Relaxed structures: ScInN2

The outermost plane of Sc on both faces of a (11-20) film of ScInN2 was replaced by Al, Ga or Y. The film has 16 atoms in its cell. They relaxed, at the in-plane lattice that an earlier step gave it.

A (11-20) film of ScInN2, about 7 Å thick, relaxed in PBE:
16
Lattice="5.5525 0 0 0 6.1683 0 0 0 18.3419" pbc="T T F"
N 1.994 5.129 6.444
Sc 5.534 5.06 6.527
N 4.952 3.132 6.661
In 2.864 3.256 6.766
N 4.966 6.125 8.22
In 2.761 6.154 8.175
N 2.072 2.024 8.322
Sc 5.507 2.017 8.305
N 2.072 5.108 10.02
Sc 5.507 5.101 10.036
N 4.966 3.04 10.122
In 2.761 3.07 10.167
In 2.864 0.172 11.575
N 4.952 0.048 11.68
Sc 5.534 1.976 11.815
N 1.994 2.045 11.897

A (11-20) film of ScInN2, about 7 Å thick, relaxed in r2SCAN+rVV10:
16
Lattice="5.5525 0 0 0 6.1683 0 0 0 18.3419" pbc="T T F"
N 1.992 5.112 6.506
Sc 5.54 5.057 6.553
N 4.94 3.142 6.702
In 2.867 3.26 6.82
N 4.953 6.131 8.229
In 2.767 6.164 8.188
N 2.078 2.017 8.34
Sc 5.514 2.014 8.318
N 2.078 5.101 10.001
Sc 5.514 5.098 10.024
N 4.953 3.047 10.113
In 2.767 3.08 10.153
In 2.867 0.175 11.522
N 4.94 0.058 11.64
N 1.992 2.028 11.836
Sc 5.54 1.973 11.788

A (11-20) film of ScInN2, about 7 Å thick, with Al for the outermost Sc, relaxed in PBE:
16
Lattice="5.5525 0 0 0 6.1683 0 0 0 18.4529" pbc="T T F"
N 1.864 5.141 6.6
In 2.856 3.323 6.779
N 4.929 3.252 6.8
Al 0.12 4.893 7.029
In 2.769 0.005 8.243
N 2.073 2.046 8.337
Sc 5.52 1.988 8.294
N 4.965 6.081 8.272
N 2.073 5.13 10.116
N 4.965 2.997 10.181
In 2.769 3.089 10.21
Sc 5.52 5.072 10.159
Al 0.12 1.809 11.424
In 2.856 0.238 11.674
N 4.929 0.168 11.653
N 1.864 2.057 11.853

A (11-20) film of ScInN2, about 7 Å thick, with Ga for the outermost Sc, relaxed in PBE:
16
Lattice="5.5525 0 0 0 6.1683 0 0 0 18.4529" pbc="T T F"
N 1.917 5.167 6.555
N 4.922 3.203 6.745
In 2.849 3.309 6.755
Ga 0.123 4.897 6.998
In 2.76 0.008 8.256
Sc 5.517 1.992 8.286
N 2.064 2.052 8.329
N 4.946 6.101 8.314
N 4.946 3.017 10.139
N 2.064 5.136 10.124
In 2.76 3.092 10.197
Sc 5.517 5.076 10.167
Ga 0.123 1.813 11.455
N 4.922 0.119 11.708
In 2.849 0.225 11.698
N 1.917 2.082 11.898

A (11-20) film of ScInN2, about 7 Å thick, with Y for the outermost Sc, relaxed in PBE:
16
Lattice="5.5525 0 0 0 6.1683 0 0 0 18.4529" pbc="T T F"
Y 5.464 5.144 6.383
N 2.124 5.156 6.408
N 4.944 3.047 6.646
In 2.854 3.223 6.812
In 2.751 6.143 8.23
N 4.957 6.142 8.302
N 2.061 2.017 8.384
Sc 5.494 2.026 8.36
N 2.061 5.102 10.069
Sc 5.494 5.11 10.093
In 2.751 3.059 10.222
N 4.957 3.057 10.151
In 2.854 0.139 11.641
N 4.944 6.131 11.807
N 2.124 2.071 12.045
Y 5.464 2.06 12.07

A (11-20) film of ScInN2, about 7 Å thick, with Y for the outermost Sc, relaxed in r2SCAN+rVV10:
16
Lattice="5.5525 0 0 0 6.1683 0 0 0 18.4529" pbc="T T F"
Y 5.469 5.141 6.411
N 2.121 5.139 6.47
N 4.932 3.053 6.682
In 2.859 3.227 6.865
In 2.757 6.154 8.245
N 4.944 6.15 8.315
N 2.067 2.011 8.402
Sc 5.501 2.023 8.372
N 4.944 3.066 10.138
N 2.067 5.095 10.051
Sc 5.501 5.108 10.081
In 2.757 3.069 10.208
In 2.859 0.143 11.588
N 4.932 6.137 11.771
N 2.121 2.054 11.983
Y 5.469 2.057 12.042
